Computed properties of LiVTe2 (P-6m2)

LiVTe2 was built from LiNbTe2 (P63/mmc) by replacing Nb by V, then rearranging the Li and V atoms into a pattern of space group P-6m2.

How was it computed?
VASP relaxed the cell in r2SCAN, with PBE PAW potentials (Li_sv, V_sv, Te), a 520 eV cutoff, Gaussian smearing of 0.1 eV. A copy was also relaxed with PBEsol (Quantum ESPRESSO).

Computing times, on virtual CPUs of a shared Intel Xeon server
Method | k-points | One run
r2SCAN (VASP) | 10×10×1 | not given
r2SCAN (GPAW) | 10×10×1 | 2.6 min on 8 CPUs
PBEsol (Quantum ESPRESSO) | 10×10×1 | not given
LAK (VASP) | 10×10×1 | not given
MGGAC (VASP) | 10×10×1 | not given
One run is the wall time to compute the 16-atom cell from scratch, at fixed geometry with those k-points, plus any analysis of its bands, orbitals and charges, which differs between methods.

A machine-learned potential finds that this structure, once disturbed, distorts and gains at least 13 meV per atom. The density of states is a broadened average over interpolated bands, and can be 20% or more from the value at the Fermi level itself.

What does the calculation predict?
Property | r2SCAN | PBEsol
Formation energy (eV/atom) | −0.487 | −0.423
Volume per atom (Å³) | 22.08 | 21.10
Density of states within 0.4 eV of E_F (states/eV per atom) | 0.60 | 0.59

It has no band gap in r2SCAN, and the states at the Fermi level are mainly V d. The machine-learned potential SevenNet-l3i5 disagrees on the volume per atom, giving 23.95 Å³. The hybrid HSE06 in the program VASP has no result, as it failed a test of convergence. PBEsol+DMFT in the program w2dynamics has no result, as its moments came out too far above those with which the cell was relaxed.

What is known of its stability?
At 0 K, the machine-learned potential SevenNet-l3i5 finds it unstable, with imaginary vibration in a supercell of 64 atoms (down to 29i cm⁻¹). In r2SCAN another ordering, of space group P63/mmc, lies 123 meV/atom lower.

Where are the atoms?
data_LiVTe2
_symmetry_space_group_name_H-M 'P-6m2'
_symmetry_Int_Tables_number 187
_cell_length_a 3.702
_cell_length_b 3.702
_cell_length_c 29.761
_cell_angle_alpha 90
_cell_angle_beta 90
_cell_angle_gamma 120
loop_
_atom_site_label
_atom_site_fract_x
_atom_site_fract_y
_atom_site_fract_z
Li1 0 0 0.128
V1 0 0 0.3863
V2 0 0 0
V3 0 0 0.5
Li2 0 0 0.2489
Te1 0.3333 0.6667 0.0563
Te2 0.3333 0.6667 0.4436
Te3 0.6667 0.3333 0.3314
Te4 0.6667 0.3333 0.1894